Relaxed structures: MgCl2

In MgCl2, every Cl atom was replaced by F, Br or I. Each began in the structure of MgCl2, and the atoms and the lattice relaxed within its symmetry.

MgF2 (R-3m), relaxed in PBE+D3(BJ) (VASP):
{"group": "R-3m", "cell": {"a": 3.118, "c": 12.19}, "sites": [["F", "6c", 0, 0, 0.258], ["Mg", "3a", 0, 0, 0]]}

MgBr2 (R-3m), relaxed in PBE+D3(BJ) (VASP):
{"group": "R-3m", "cell": {"a": 3.816, "c": 18.887}, "sites": [["Br", "6c", 0, 0, 0.2534], ["Mg", "3a", 0, 0, 0]]}

MgI2 (R-3m), relaxed in PBE+D3(BJ) (VASP):
{"group": "R-3m", "cell": {"a": 4.122, "c": 20.559}, "sites": [["I", "6c", 0, 0, 0.2518], ["Mg", "3a", 0, 0, 0]]}

MgBr2 (R-3m), held on the lattice of MgCl2, relaxed in PBE+D3(BJ) (VASP):
{"group": "R-3m", "cell": {"a": 3.616, "c": 17.563}, "sites": [["Br", "6c", 0, 0, 0.2463], ["Mg", "3a", 0, 0, 0]]}
